Co2VGeSi2 (P4/mmm)

Co2VGeSi2 was modelled from Co2NiGeSi2 (P4/mmm; itself made from CoSi by substitution) by replacing Ni by V.

Structure relaxed by PBEsol in the program VASP. Also run on that structure: LDA (GPAW). Relaxed separately: the machine-learned potential MACE-MPA-0 and r2SCAN (GPAW).

Computing times, on virtual CPUs of a shared Intel Xeon server
Method | k-points | One run
PBEsol (VASP) | 13×13×4 | not given
LDA (GPAW) | 13×13×4 | 7.5 min on 2 CPUs
MS0 (VASP) | 13×13×4 | not given
r2SCAN (GPAW) | 13×13×4 | 4.7 min on 8 CPUs
RPA@PBEsol (VASP) | n/a | not given
MACE-MPA-0 | n/a | under 1 s on 1 CPU
One run is the wall time to compute the 6-atom cell from scratch, at fixed geometry with those k-points, plus any analysis of its bands, orbitals and charges, which differs between methods. The RPA's time for a cell covers about twenty starts of its program, on the primitive cell and several k-meshes, which count as one run.

A machine-learned potential finds that this structure, once disturbed, distorts and gains at least 76 meV per atom. The density of states is a broadened average over interpolated bands, and can be 20% or more from the value at the Fermi level itself. The spins were started parallel, and another order may lie lower.

{"space_group": "P4/mmm (No. 123)", "abc_angstrom": [2.697, 2.697, 9.628], "angles": [90, 90, 90], "sites": [["Si", "2h", 0.5, 0.5, 0.1838], ["Co", "2g", 0, 0, 0.3228], ["V", "1a", 0, 0, 0], ["Ge", "1d", 0.5, 0.5, 0.5]]}

Property | PBEsol | MACE-MPA-0 | r2SCAN | LDA
Formation energy (eV/atom) | −0.345 | −0.280 | −0.156 | n/a
Spin moment per atom (μB) | 0.07 | n/a | 0.11 | 0.00
Volume per atom (Å³) | 11.67 | 11.65 | 11.85 | n/a
Bulk modulus (GPa) | n/a | 212 | n/a | n/a
Density of states at E_F (states/eV per atom) | 0.77 | n/a | 0.46 | 0.82

It has no band gap in PBEsol, and the states at the Fermi level are mainly Co d and V d.

At 0 K, MACE-MPA-0 finds no imaginary vibration at the zone centre. The RPA's numerical error is about 5 meV per atom in a crystal with a clear gap and 15 in one without (40 in a magnetic metal), or at times three times that, so it doesn't resolve smaller differences. Its formation energies count from magnetic elements whose own energies can be 0.1 to 0.2 eV per atom off. In RPA@PBEsol (VASP), at the PBEsol geometry and so with some strain energy, this crystal's formation energy from the elements is −0.144 eV/atom.